Relaxed structures from a DFT study of interstitial F in GeSe2 (I-42d)

They can include metastable forms and reference structures, such as a clean host or a free molecule. Learned potentials proposed many of the starting structures, and made any amorphous part.

A periodic cell (FGe16Se32, charge +1), relaxed in r2SCAN+rVV10:
49
Lattice="-11.5864 0 0 0 -11.5864 0 -5.7932 -5.7932 9.6418" pbc="T T T"
Ge -5.813 -5.79 0.055
Ge -11.614 -5.69 0.07
Ge -5.748 -0.149 0.099
Se -9.239 -10.198 0.383
Se -4.396 -10.116 1.139
Se -7.281 -7.258 1.218
Se -10.087 -4.322 1.246
Se -1.067 -1.186 1.171
Se -1.6 -7.029 1.276
Se -4.375 -4.382 1.303
Se -7.245 -1.519 1.293
F -11.289 -9.718 1.458
Ge -5.864 -8.737 2.417
Ge -11.456 -2.795 2.427
Ge -5.79 -2.928 2.514
Ge -11.915 -8.458 2.623
Se -10.067 -7.306 3.478
Se -4.323 -12.999 3.609
Se -4.366 -7.322 3.591
Se -12.974 -4.205 3.575
Se -10.06 -12.984 3.722
Se -13.112 -10.187 3.656
Se -7.239 -10.201 3.669
Se -7.24 -4.333 3.753
Ge -14.437 -14.408 4.807
Ge -8.743 -8.77 4.821
Ge -2.985 -8.793 4.83
Ge -8.681 -14.454 4.949
Se -12.979 -7.295 5.798
Se -4.316 -4.344 5.904
Se -7.294 -7.293 5.97
Se -13.044 -13.049 6.15
Se -10.182 -10.167 6.062
Se -4.386 -10.217 6.072
Se -10.107 -4.379 6.141
Se -7.246 -13.014 6.16
Ge -14.552 -5.99 6.908
Ge -14.5 -11.59 7.324
Ge -8.7 -11.537 7.316
Ge -8.604 -5.815 7.284
Se -15.941 -7.497 8.032
Se -7.041 -15.996 8.393
Se -13.244 -16.184 8.48
Se -16.005 -12.98 8.517
Se -10.148 -13.004 8.487
Se -13.042 -10.131 8.491
Se -7.284 -10.049 8.516
Se -10.092 -7.279 8.461
Ge -16.942 -5.843 9.36

A periodic cell (FGe32Se64, charge +1), relaxed in r2SCAN+rVV10:
97
Lattice="0 -11.5864 -9.6418 -11.5864 0 -9.6418 11.5864 0 -9.6418" pbc="T T T"
F 0.38 -9.875 -27.1
Se -1.656 -10.035 -25.04
Ge 2.883 -8.733 -24.11
Se 1.46 -10.148 -22.864
Se -1.558 -7.231 -22.794
Se -4.512 -10.178 -22.746
Ge 2.933 -11.582 -21.665
Se 1.478 -7.17 -20.577
Se -7.525 -10.41 -20.451
Se -1.515 -10.178 -20.47
Se 4.394 -10.102 -20.526
Se -4.311 -7.188 -20.465
Se -1.37 -4.247 -20.476
Ge 5.895 -11.495 -19.328
Ge 0.088 -5.716 -19.319
Se -9.252 -10.27 -18.836
Se -4.411 -10.168 -18.162
Se 1.446 -10.116 -18.15
Se 4.371 -7.194 -18.16
Se -4.315 -4.368 -18.167
Se 7.302 -10.03 -18.101
Se -7.257 -7.307 -18.113
Se -1.37 -7.167 -18.136
Se 1.566 -4.302 -18.118
Se -1.058 -1.175 -18.113
Ge -5.824 -8.739 -16.881
Ge 0.032 -8.654 -16.938
Ge 5.815 -8.608 -16.92
Ge 0.148 -2.831 -16.917
Ge 5.797 -2.984 -16.832
Ge 11.256 -8.485 -16.554
Se -7.124 -4.356 -15.857
Se -1.443 -10.099 -15.772
Se 4.365 -10.084 -15.774
Se -4.343 -7.278 -15.756
Se -1.365 -4.261 -15.787
Se -4.216 -1.414 -15.821
Se -10.106 -7.262 -15.725
Se 1.461 -7.221 -15.695
Se -7.233 -10.182 -15.635
Se 7.123 -7.161 -15.565
Se 4.362 -4.393 -15.588
Se 1.535 -1.434 -15.608
Ge -2.832 -2.864 -14.561
Ge -2.856 -8.666 -14.528
Ge 2.929 -8.668 -14.538
Ge 2.953 -2.9 -14.401
Ge 8.668 -2.868 -14.449
Ge 8.452 -8.607 -14.251
Se -7.134 -1.46 -13.584
Se 1.46 -10.171 -13.422
Se -7.226 -7.241 -13.372
Se -1.43 -7.168 -13.378
Se -10.045 -4.369 -13.429
Se -4.305 -4.316 -13.405
Se 1.457 -4.342 -13.258
Se -1.481 -1.41 -13.258
Se -4.218 -10.1 -13.225
Se 4.301 -7.293 -13.178
Se 7.241 -4.272 -13.183
Se 4.386 -1.453 -13.19
Ge -8.626 -5.777 -12.15
Ge -2.897 -5.764 -12.157
Ge -2.726 -11.525 -12.054
Ge 2.835 -5.82 -12.021
Ge 8.7 -5.677 -11.965
Ge -2.964 -0.033 -12.02
Se -10.133 -1.734 -11.287
Se -4.349 -7.206 -10.964
Se -7.191 -4.318 -10.958
Se -1.148 -10.157 -10.909
Se 1.338 -7.244 -10.856
Se -1.494 -4.346 -10.879
Se -4.438 -1.53 -10.891
Se 4.284 -4.39 -10.81
Se 1.456 -1.432 -10.844
Se 7.398 -1.343 -10.822
Ge -11.138 -0.082 -9.944
Ge -5.766 -5.762 -9.724
Ge -0.01 -0.005 -9.653
Ge -0.097 -5.807 -9.641
Ge 5.767 -5.813 -9.637
Ge -5.812 -0.17 -9.554
Se -4.337 -4.361 -8.455
Se 1.363 -4.388 -8.45
Se -1.468 -1.441 -8.454
Se 4.449 -1.388 -8.527
Se -1.601 -7.209 -8.418
Se -7.285 -1.543 -8.342
Ge 5.893 -2.848 -7.357
Ge -0.058 -2.918 -7.26
Se 1.493 -1.496 -6.171
Se -1.486 -4.33 -6.003
Se -4.385 -1.474 -6.031
Ge 2.968 -2.966 -5.048
Se -1.415 -1.418 -3.714
Ge 2.819 -0.242 -2.802

A periodic cell (FGe16Se32, charge +1), relaxed in r2SCAN+rVV10:
49
Lattice="-11.5864 0 0 0 -11.5864 0 -5.7932 -5.7932 9.6418" pbc="T T T"
Ge -5.939 -11.564 0.016
F -10.903 -10.381 0.468
Se -7.316 -7.219 1.091
Se -10.104 -4.325 1.12
Se -4.45 -4.314 1.108
Se -1.055 -7.506 1.215
Se -1.51 -1.454 1.206
Se -7.35 -1.441 1.235
Se -4.466 -10.187 1.284
Se -9.205 -10.086 2.038
Ge -5.81 -8.555 2.323
Ge -11.627 -2.979 2.329
Ge -5.876 -2.914 2.381
Ge -11.122 -8.626 2.654
Se -4.317 -7.204 3.541
Se -13.115 -4.428 3.472
Se -10.235 -13.104 3.566
Se -4.384 -13.085 3.558
Se -12.806 -10.075 3.581
Se -7.296 -4.362 3.61
Se -7.465 -9.902 3.655
Se -10.14 -6.982 3.999
Ge -14.391 -8.674 4.688
Ge -2.928 -2.964 4.718
Ge -8.742 -2.896 4.785
Ge -8.809 -8.497 5.169
Se -4.299 -10.145 5.8
Se -13.054 -13.087 5.877
Se -7.287 -13.016 5.95
Se -13.072 -7.213 6.01
Se -4.395 -4.357 5.96
Se -10.242 -4.259 6.019
Se -10.163 -10.154 6.147
Se -7.264 -7.189 6.304
Ge -14.496 -11.626 7.057
Ge -14.543 -5.775 7.178
Ge -8.694 -11.649 7.277
Ge -8.859 -5.698 7.272
Se -15.927 -13.065 8.269
Se -13.097 -10.16 8.292
Se -13.126 -15.912 8.402
Se -7.376 -15.895 8.419
Se -10.181 -13.072 8.443
Se -15.902 -7.286 8.416
Se -7.262 -10.248 8.53
Se -10.242 -7.185 8.481
Ge -6.024 -5.989 9.349
Ge -11.653 -11.567 9.543
Ge -17.271 -11.655 9.6

A periodic cell (FGe32Se64, charge +1), relaxed in r2SCAN+rVV10:
97
Lattice="0 -11.5864 -9.6418 -11.5864 0 -9.6418 11.5864 0 -9.6418" pbc="T T T"
Se -1.156 -10.113 -25.244
Ge -2.737 -8.737 -24.107
Ge 2.812 -8.445 -23.715
Se -4.228 -10.169 -22.945
Se -1.421 -7.257 -22.809
Se 1.447 -10.091 -22.729
Ge 2.971 -5.718 -21.485
Se -7.251 -10.11 -20.518
Se -4.373 -7.216 -20.474
Se -1.48 -4.356 -20.507
Se -1.449 -10.171 -20.391
Se 4.357 -10.179 -20.383
Se 1.493 -7.186 -20.363
Ge -5.828 -11.549 -19.282
Ge -0.047 -5.767 -19.255
Ge 5.879 -5.832 -19.169
Se -7.287 -7.149 -18.166
Se 7.29 -10.234 -18.052
Se -1.461 -7.231 -18.05
Se -4.343 -4.322 -18.062
Se 1.369 -4.286 -18.071
Se -1.581 -1.445 -18.079
Se -4.42 -10.119 -17.997
Se 1.437 -10.146 -18.021
Se 4.437 -7.294 -17.997
Se -9.262 -10.008 -17.318
Ge -5.819 -8.532 -16.954
Ge -0.012 -8.678 -16.855
Ge -0.094 -2.881 -16.867
Ge 5.757 -2.879 -16.872
Ge 5.885 -8.765 -16.83
Ge -5.775 -2.925 -16.793
Ge -11.147 -8.604 -16.567
Se -1.51 -10.103 -15.683
Se -7.537 -9.874 -15.692
Se 7.39 -7.328 -15.696
Se 1.455 -7.247 -15.67
Se 4.29 -4.302 -15.682
Se 1.336 -1.44 -15.655
Se 4.382 -10.157 -15.638
Se -4.435 -7.161 -15.635
Se -7.191 -4.379 -15.564
Se -1.49 -4.349 -15.633
Se -4.349 -1.484 -15.56
Se -10.144 -6.951 -15.227
Ge -2.966 -8.661 -14.498
Ge 2.926 -8.684 -14.485
Ge 8.695 -3.016 -14.549
Ge 2.836 -2.863 -14.486
Ge -8.627 -2.909 -14.387
Ge -2.896 -2.924 -14.365
Se -4.523 -10.091 -13.41
Se 1.45 -10.123 -13.298
Se -1.491 -7.28 -13.259
Se 4.39 -7.222 -13.336
Se 7.234 -4.42 -13.334
Se 1.457 -4.337 -13.251
Se 4.289 -1.383 -13.328
Se -1.434 -1.505 -13.155
Se -7.229 -1.438 -13.174
Se -4.313 -4.365 -13.122
Se -10.043 -4.316 -13.105
Se -7.131 -7.231 -12.944
Ge 8.44 -0.081 -12.261
Ge 2.874 -11.549 -12.062
Ge 2.955 -5.784 -12.114
Ge 8.667 -5.813 -12.059
Ge -2.849 -5.826 -11.964
Ge -2.864 -0.016 -11.998
Ge 2.916 -0.009 -11.97
Se -1.675 -10.244 -11.103
Se 1.531 -7.248 -10.917
Se 4.363 -4.299 -10.916
Se 7.108 -1.516 -10.942
Se -10.123 -1.451 -10.836
Se 1.455 -1.462 -10.814
Se -4.346 -1.413 -10.778
Se -4.24 -7.273 -10.708
Se -1.381 -4.431 -10.738
Se -7.132 -4.318 -10.676
Ge 11.273 -0.201 -9.972
Ge 5.799 -5.714 -9.676
Ge 0.138 -5.857 -9.607
Ge 5.802 -0.07 -9.588
Ge 0.018 -0.031 -9.578
F 0.465 -10.37 -9.169
Se -1.057 -7.52 -8.411
Se 1.541 -4.376 -8.403
Se -4.327 -4.32 -8.354
Se -1.397 -1.514 -8.391
Se -7.264 -1.386 -8.401
Se 4.362 -1.478 -8.34
Ge 0.06 -2.962 -7.202
Se -1.387 -4.443 -6.051
Se -4.331 -1.505 -6.033
Se 1.465 -1.516 -5.95
Se -1.569 -1.459 -3.719

A periodic cell (FGe32Se64, charge +1), relaxed in r2SCAN+rVV10:
97
Lattice="0 -11.5864 -9.6418 -11.5864 0 -9.6418 11.5864 0 -9.6418" pbc="T T T"
Se -1.348 -10.221 -25.33
Ge -2.867 -8.804 -24.174
Ge 2.982 -8.694 -24.004
Se -4.319 -10.226 -22.977
Se -1.534 -7.248 -22.998
Se 1.563 -10.106 -22.726
Ge 2.99 -11.503 -21.46
Se -1.625 -4.46 -20.727
Se -7.184 -10.089 -20.581
Se -4.445 -7.32 -20.599
Se -1.469 -10.169 -20.527
Se 1.499 -7.23 -20.413
Se 4.479 -10.123 -20.279
Ge -0.329 -6.036 -19.572
Ge -0.039 -11.574 -19.263
Ge -5.76 -11.511 -19.334
Ge -5.761 -5.881 -19.242
F 0.368 -4.69 -18.59
Se -4.316 -10.124 -18.069
Se 1.367 -10.096 -18.065
Se -1.627 -7.329 -18.103
Se -1.016 -1.731 -18.05
Se -9.995 -10.161 -18.049
Se 7.28 -10.124 -17.968
Se -7.203 -7.298 -18.003
Se 4.349 -7.169 -18.026
Se -4.275 -4.473 -18.047
Se 2.365 -4.237 -17.278
Ge -0.112 -8.704 -16.863
Ge 5.781 -8.668 -16.862
Ge -11.476 -8.753 -16.842
Ge -5.755 -8.733 -16.796
Ge -5.681 -3.002 -16.825
Ge 0.478 -2.819 -16.56
Se 4.286 -10.084 -15.7
Se 7.299 -7.296 -15.684
Se 1.321 -7.241 -15.675
Se 4.104 -4.057 -15.682
Se -4.163 -1.572 -15.705
Se -7.188 -10.167 -15.562
Se -1.492 -10.175 -15.616
Se -10.083 -7.302 -15.585
Se -7.184 -4.395 -15.633
Se -1.127 -4.338 -15.616
Se -4.338 -7.297 -15.548
Se 1.479 -1.156 -15.225
Ge 2.833 -8.649 -14.499
Ge -2.706 -2.978 -14.467
Ge -8.642 -2.908 -14.495
Ge -2.889 -8.74 -14.348
Ge 2.846 -2.644 -14.063
Se 4.301 -7.173 -13.353
Se 7.102 -4.291 -13.392
Se -4.213 -4.393 -13.3
Se -10.111 -4.334 -13.282
Se -7.188 -1.437 -13.347
Se 1.472 -10.123 -13.242
Se -1.391 -1.492 -13.176
Se -4.293 -10.182 -13.087
Se -1.42 -7.319 -13.146
Se -7.207 -7.234 -13.134
Se 1.473 -4.295 -13.094
Se 4.474 -1.425 -12.924
Ge 8.478 -5.868 -12.257
Ge 2.978 -11.574 -12.119
Ge -2.895 -0.051 -12.078
Ge -8.693 -5.752 -12.032
Ge -2.85 -5.825 -11.993
Ge 2.935 -5.805 -11.98
Ge 8.773 -0.041 -11.93
Se -7.216 -4.3 -10.876
Se -10.017 -1.451 -10.9
Se 1.471 -7.254 -10.819
Se -4.333 -7.203 -10.753
Se -1.438 -4.386 -10.752
Se -4.36 -1.44 -10.85
Se -1.349 -10.219 -10.715
Se 4.376 -4.398 -10.741
Se 7.388 -1.489 -10.669
Se 1.525 -1.401 -10.703
Ge 0.042 -5.819 -9.579
Ge -5.807 -5.739 -9.624
Ge -11.41 -0.057 -9.593
Ge 5.906 -0.053 -9.499
Se -7.251 -1.353 -8.521
Se -1.357 -7.305 -8.375
Se 1.46 -4.356 -8.373
Se -1.453 -1.455 -8.42
Se -4.387 -4.314 -8.344
Se 4.463 -1.513 -8.332
Ge -5.772 -2.715 -7.302
Ge 0.006 -2.885 -7.216
Se -1.498 -4.3 -6.043
Se 1.474 -1.46 -6.027
Se -4.393 -1.348 -5.976
Ge -2.935 -2.856 -4.838
Se -1.454 -1.493 -3.583

A periodic cell (FGe16Se32, atomic moments summing to 0.7 μB), relaxed in r2SCAN+rVV10:
49
Lattice="-11.5864 0 0 0 -11.5864 0 -5.7932 -5.7932 9.6418" pbc="T T T"
Ge -5.757 -0.034 0.053
Ge -11.657 -11.366 0.156
F -0.945 -2.869 0.676
Se -4.318 -4.377 1.136
Se -10.077 -9.964 1.213
Se -7.224 -7.254 1.186
Se -1.451 -7.268 1.231
Se -7.214 -1.511 1.192
Se -4.376 -10.134 1.285
Se -10.143 -4.532 1.3
Se -1.53 -12.232 1.844
Ge -11.691 -2.979 2.302
Ge -5.819 -8.671 2.447
Ge -5.79 -2.999 2.376
Ge -11.519 -8.585 2.464
Se -10.155 -13.149 3.498
Se -4.402 -13.143 3.648
Se -4.355 -7.218 3.634
Se -7.226 -4.465 3.559
Se -13.089 -4.374 3.62
Se -7.25 -10.105 3.664
Se -12.896 -10.059 3.785
Se -10.148 -7.204 3.792
Ge -8.707 -3.003 4.702
Ge -8.693 -8.705 4.917
Ge -2.964 -8.656 4.886
Ge -2.93 -2.966 4.856
Se -7.278 -13.117 5.868
Se -13.086 -13.062 6.01
Se -4.371 -10.155 6.037
Se -10.107 -4.393 6.019
Se -10.128 -10.206 6.059
Se -7.231 -7.263 6.097
Se -4.366 -4.419 6.075
Se -13.126 -7.26 6.169
Ge -8.7 -11.748 7.156
Ge -14.508 -11.611 7.24
Ge -8.641 -5.763 7.282
Ge -14.567 -5.822 7.388
Se -7.301 -10.298 8.341
Se -7.216 -15.822 8.387
Se -15.955 -13.076 8.383
Se -10.165 -13.141 8.406
Se -13.043 -10.188 8.443
Se -12.995 -15.981 8.466
Se -9.994 -7.221 8.571
Se -16.055 -7.182 8.69
Ge -11.558 -11.635 9.595
Ge -5.795 -11.636 9.623

A periodic cell (FGe16Se32, charge +1), relaxed in HSE06:
49
Lattice="-11.5864 0 0 0 -11.5864 0 -5.7932 -5.7932 9.6418" pbc="T T T"
F -10.959 -10.467 0.507
Se -7.294 -7.202 1.089
Se -4.446 -4.303 1.136
Se -1.037 -7.52 1.208
Se -10.127 -4.345 1.155
Se -7.332 -1.455 1.214
Se -1.51 -1.497 1.172
Se -4.496 -10.184 1.265
Se -9.223 -10.063 2.03
Ge -5.803 -8.542 2.307
Ge -11.631 -2.969 2.337
Ge -5.873 -2.903 2.387
Ge -11.13 -8.622 2.671
Se -13.111 -4.396 3.495
Se -10.233 -13.101 3.558
Se -4.388 -13.089 3.569
Se -12.796 -10.071 3.597
Se -7.489 -9.846 3.622
Se -4.316 -7.231 3.56
Se -7.296 -4.335 3.612
Se -10.164 -6.984 4.012
Ge -14.391 -8.695 4.692
Ge -2.931 -2.949 4.732
Ge -8.742 -2.878 4.776
Ge -8.825 -8.49 5.166
Se -4.27 -10.167 5.814
Se -13.056 -13.096 5.896
Se -4.381 -4.365 5.95
Se -7.301 -13.009 5.952
Se -13.091 -7.218 5.994
Se -10.222 -4.247 6.01
Se -10.15 -10.15 6.149
Se -7.289 -7.175 6.273
Ge -14.476 -11.629 7.075
Ge -14.553 -5.793 7.166
Ge -8.679 -11.634 7.275
Ge -8.86 -5.691 7.256
Se -15.9 -13.043 8.297
Se -13.073 -10.175 8.302
Se -13.141 -15.944 8.398
Se -7.366 -15.916 8.392
Se -10.167 -13.033 8.446
Se -15.927 -7.293 8.379
Se -7.241 -10.252 8.524
Se -10.225 -7.169 8.477
Ge -6.033 -6.008 9.339
Ge -11.734 -17.369 9.64
Ge -17.274 -11.657 9.61
Ge -11.628 -11.549 9.561

A periodic cell (FGe16Se32, net moment 1 μB), relaxed in HSE06:
49
Lattice="-11.5864 0 0 0 -11.5864 0 -5.7932 -5.7932 9.6418" pbc="T T T"
Ge -5.845 -11.61 0.096
Ge -5.935 -5.841 0.135
Se -1.299 -7.101 0.98
Se -1.358 -1.591 1.132
Se -10.174 -10.161 1.169
Se -7.299 -1.488 1.25
Se -4.45 -10.147 1.315
Se -4.475 -4.382 1.298
Se -7.338 -7.229 1.435
Se -9.945 -4.43 1.431
Ge -11.601 -8.621 2.274
Ge -11.496 -2.96 2.403
Ge -5.857 -8.694 2.537
Ge -5.869 -2.907 2.49
Se -13.084 -10.037 3.443
Se -4.364 -13.051 3.595
Se -10.166 -7.314 3.619
Se -13.04 -4.339 3.553
Se -10.139 -13.084 3.678
Se -4.394 -7.25 3.707
Se -7.255 -10.158 3.756
Se -7.225 -4.287 3.837
Ge -2.878 -2.897 4.747
Ge -14.432 -8.65 4.798
Ge -8.796 -8.768 4.878
Ge -8.727 -14.461 4.971
Se -12.985 -13.005 5.833
Se -4.235 -10.267 5.929
Se -13.006 -7.236 6.025
Se -4.264 -4.319 6.025
Se -10.352 -10.1 6.061
Se -7.387 -7.281 6.055
Se -10.186 -4.355 6.102
Se -7.441 -12.894 6.238
Ge -14.361 -11.683 7.207
Ge -14.435 -5.773 7.225
Ge -9.187 -11.724 7.293
Ge -8.759 -5.809 7.299
Se -6.206 -10.089 7.897
Se -10.578 -13.208 8.448
Se -15.907 -7.21 8.364
Se -13.013 -15.961 8.479
Se -7.256 -15.986 8.452
Se -15.65 -13.131 8.506
Se -13.065 -10.186 8.474
Se -10.145 -7.227 8.571
F -8.584 -10.888 8.729
Ge -17.03 -11.528 9.561
Ge -5.789 -5.84 9.611

A periodic cell (FGe16Se32, charge -1), relaxed in HSE06:
49
Lattice="-11.5864 0 0 0 -11.5864 0 -5.7932 -5.7932 9.6418" pbc="T T T"
Ge -5.755 -0.021 0.033
Ge -11.544 -11.538 0.106
Se -7.221 -7.292 1.137
Se -1.44 -7.236 1.146
Se -4.409 -4.372 1.133
Se -10.222 -4.336 1.143
Se -4.345 -10.138 1.231
Se -10.1 -10.031 1.207
Se -7.204 -1.435 1.25
F -1.603 -4.053 1.322
Se -1.448 -1.185 1.392
Ge -11.904 -3.123 2.283
Ge -5.766 -8.654 2.398
Ge -11.571 -8.611 2.376
Ge -5.81 -2.964 2.396
Se -10.216 -13.221 3.464
Se -4.284 -13.184 3.589
Se -7.232 -10.056 3.603
Se -13.011 -10.025 3.612
Se -10.139 -7.189 3.61
Se -4.322 -7.199 3.578
Se -7.228 -4.385 3.613
Se -12.815 -4.375 4.127
Ge -8.775 -2.949 4.711
Ge -8.711 -8.65 4.796
Ge -2.897 -8.63 4.809
Ge -14.478 -2.967 4.918
Se -7.326 -13.117 5.914
Se -10.14 -10.161 5.907
Se -13.121 -12.963 6.019
Se -4.351 -10.074 5.971
Se -7.262 -7.264 6.041
Se -13.084 -7.249 6.112
Se -10.083 -4.42 6.052
Se -4.359 -4.348 6.149
Ge -8.704 -11.619 7.088
Ge -14.543 -11.532 7.209
Ge -14.502 -5.796 7.314
Ge -8.628 -5.786 7.283
Se -7.179 -10.194 8.131
Se -15.964 -12.981 8.384
Se -10.157 -12.988 8.363
Se -13.078 -10.136 8.433
Se -13.013 -15.973 8.488
Se -7.176 -15.939 8.464
Se -10.08 -7.222 8.482
Se -15.918 -7.21 8.556
Ge -11.629 -11.591 9.581
Ge -5.85 -11.542 9.567

A periodic cell (FGe16Se32, net moment 1 μB), relaxed in HSE06:
49
Lattice="-11.5864 0 0 0 -11.5864 0 -5.7932 -5.7932 9.6418" pbc="T T T"
Ge -5.794 -11.59 0.039
Ge -11.494 -11.539 0.06
Se -10.239 -4.341 1.05
Se -7.248 -7.301 1.131
Se -4.369 -10.135 1.226
Se -1.425 -7.291 1.15
Se -4.471 -4.378 1.161
Se -10.07 -10.122 1.28
Se -7.245 -1.422 1.266
Se -1.454 -1.205 1.303
F -1.718 -4.192 1.375
Ge -11.991 -3.175 2.049
Ge -11.547 -8.65 2.391
Ge -5.787 -8.651 2.398
Ge -5.853 -2.949 2.405
Se -4.289 -13.142 3.538
Se -7.227 -10.063 3.624
Se -13.018 -10.046 3.607
Se -10.135 -7.204 3.612
Se -4.332 -7.197 3.561
Se -7.28 -4.384 3.602
Se -10.397 -13.333 3.673
Se -12.529 -4.054 4.21
Ge -8.708 -8.657 4.809
Ge -2.89 -8.618 4.783
Ge -8.757 -2.995 4.812
Ge -14.476 -14.431 4.916
Se -7.336 -13.074 5.91
Se -10.161 -10.145 5.921
Se -4.36 -10.014 5.986
Se -13.053 -7.18 6.007
Se -4.309 -4.353 6.027
Se -13.129 -12.876 6.052
Se -7.245 -7.301 6.073
Se -10.048 -4.437 6.175
Ge -8.741 -11.605 7.107
Ge -14.577 -11.474 7.239
Ge -8.604 -5.856 7.345
Ge -14.478 -5.786 7.261
Se -7.143 -10.223 8.112
Se -15.931 -13.017 8.379
Se -10.157 -12.988 8.394
Se -13.028 -15.955 8.462
Se -7.172 -15.955 8.476
Se -13.088 -10.105 8.452
Se -15.913 -7.216 8.471
Se -10.115 -7.239 8.527
Ge -5.858 -11.627 9.524
Ge -11.663 -11.595 9.583

A periodic cell (FGe16Se32, charge +1), relaxed in DD-RSH-CAM:
49
Lattice="-11.5864 0 0 0 -11.5864 0 -5.7932 -5.7932 9.6418" pbc="T T T"
F -10.974 -10.496 0.534
Se -7.289 -7.192 1.092
Se -4.443 -4.302 1.14
Se -1.042 -7.527 1.194
Se -10.126 -4.346 1.155
Se -7.331 -1.455 1.209
Se -1.503 -1.495 1.173
Se -4.506 -10.184 1.269
Se -9.231 -10.047 2.027
Ge -5.814 -8.544 2.307
Ge -11.627 -2.966 2.337
Ge -5.876 -2.904 2.385
Ge -11.133 -8.614 2.666
Se -13.106 -4.391 3.494
Se -10.228 -13.1 3.563
Se -4.392 -13.089 3.568
Se -12.787 -10.072 3.595
Se -7.515 -9.846 3.606
Se -4.325 -7.241 3.567
Se -7.298 -4.334 3.614
Se -10.173 -6.981 4.015
Ge -14.387 -8.7 4.689
Ge -2.932 -2.949 4.728
Ge -8.742 -2.88 4.782
Ge -8.825 -8.485 5.162
Se -4.265 -10.169 5.814
Se -13.057 -13.1 5.897
Se -4.383 -4.366 5.943
Se -7.302 -13.011 5.955
Se -13.099 -7.218 5.991
Se -10.219 -4.252 6.016
Se -10.141 -10.145 6.151
Se -7.28 -7.182 6.274
Ge -14.47 -11.627 7.074
Ge -14.556 -5.79 7.164
Ge -8.677 -11.635 7.277
Ge -8.85 -5.694 7.255
Se -15.894 -13.04 8.295
Se -13.069 -10.17 8.299
Se -13.138 -15.948 8.396
Se -7.356 -15.92 8.39
Se -10.173 -13.029 8.443
Se -15.939 -7.288 8.372
Se -7.241 -10.254 8.528
Se -10.215 -7.17 8.477
Ge -6.02 -5.994 9.359
Ge -17.272 -11.661 9.611
Ge -11.627 -11.542 9.559
Ge -11.731 -5.788 9.635

A periodic cell (FGe16Se32, net moment 1 μB), relaxed in DD-RSH-CAM:
49
Lattice="-11.5864 0 0 0 -11.5864 0 -5.7932 -5.7932 9.6418" pbc="T T T"
Ge -5.839 -11.61 0.091
Ge -5.94 -5.842 0.124
Se -1.289 -7.095 0.984
Se -1.342 -1.583 1.145
Se -10.184 -10.155 1.171
Se -7.287 -1.489 1.245
Se -4.455 -10.141 1.314
Se -4.475 -4.392 1.291
Se -7.333 -7.227 1.434
Se -9.951 -4.431 1.446
Ge -11.605 -8.619 2.282
Ge -11.497 -2.961 2.423
Ge -5.864 -8.698 2.54
Ge -5.864 -2.913 2.483
Se -13.097 -10.037 3.44
Se -4.359 -13.058 3.583
Se -10.161 -7.314 3.619
Se -13.042 -4.349 3.559
Se -10.14 -13.075 3.683
Se -4.41 -7.25 3.713
Se -7.254 -10.166 3.761
Se -7.221 -4.287 3.835
Ge -2.875 -2.896 4.744
Ge -14.446 -8.652 4.793
Ge -8.796 -8.772 4.873
Ge -8.718 -14.451 4.963
Se -12.988 -13.01 5.837
Se -4.226 -10.277 5.915
Se -13.025 -7.246 6.031
Se -4.259 -4.314 6.025
Se -10.344 -10.105 6.059
Se -7.395 -7.28 6.053
Se -10.165 -4.348 6.102
Se -7.442 -12.89 6.239
Ge -14.356 -11.677 7.207
Ge -14.441 -5.773 7.229
Ge -9.184 -11.723 7.299
Ge -8.754 -5.809 7.306
Se -6.209 -10.07 7.919
Se -10.592 -13.21 8.434
Se -15.907 -7.213 8.37
Se -13.009 -15.966 8.474
Se -7.253 -15.983 8.452
Se -15.653 -13.124 8.498
Se -13.067 -10.176 8.472
Se -10.143 -7.23 8.571
F -8.596 -10.914 8.704
Ge -17.024 -11.522 9.565
Ge -5.787 -5.837 9.608

A periodic cell (FGe16Se32, charge -1), relaxed in DD-RSH-CAM:
49
Lattice="-11.5864 0 0 0 -11.5864 0 -5.7932 -5.7932 9.6418" pbc="T T T"
Ge -5.758 -0.017 0.027
Ge -11.543 -11.54 0.103
Se -7.208 -7.288 1.134
Se -1.434 -7.235 1.144
Se -4.406 -4.371 1.14
Se -10.223 -4.33 1.14
Se -4.35 -10.145 1.241
Se -10.107 -10.032 1.211
F -1.582 -4.05 1.323
Se -7.195 -1.432 1.255
Se -1.448 -1.185 1.392
Ge -11.918 -3.133 2.271
Ge -5.769 -8.657 2.402
Ge -11.573 -8.609 2.382
Ge -5.807 -2.963 2.404
Se -10.229 -13.233 3.444
Se -4.283 -13.179 3.588
Se -7.237 -10.061 3.6
Se -13.009 -10.029 3.615
Se -10.137 -7.184 3.606
Se -4.321 -7.203 3.575
Se -7.231 -4.386 3.613
Se -12.823 -4.372 4.119
Ge -8.78 -2.946 4.7
Ge -8.709 -8.647 4.79
Ge -2.897 -8.631 4.808
Ge -14.479 -2.961 4.919
Se -7.333 -13.123 5.919
Se -10.132 -10.156 5.907
Se -13.12 -12.966 6.026
Se -4.344 -10.072 5.979
Se -7.266 -7.268 6.05
Se -10.08 -4.418 6.044
Se -13.09 -7.245 6.111
Se -4.354 -4.338 6.16
Ge -8.705 -11.62 7.09
Ge -14.542 -11.535 7.215
Ge -14.505 -5.796 7.321
Ge -8.632 -5.784 7.283
Se -7.18 -10.199 8.134
Se -15.967 -12.986 8.384
Se -10.157 -12.99 8.361
Se -13.08 -10.134 8.433
Se -13.017 -15.969 8.488
Se -7.171 -15.941 8.458
Se -10.088 -7.221 8.475
Se -15.913 -7.217 8.562
Ge -11.621 -11.586 9.576
Ge -5.845 -11.541 9.567
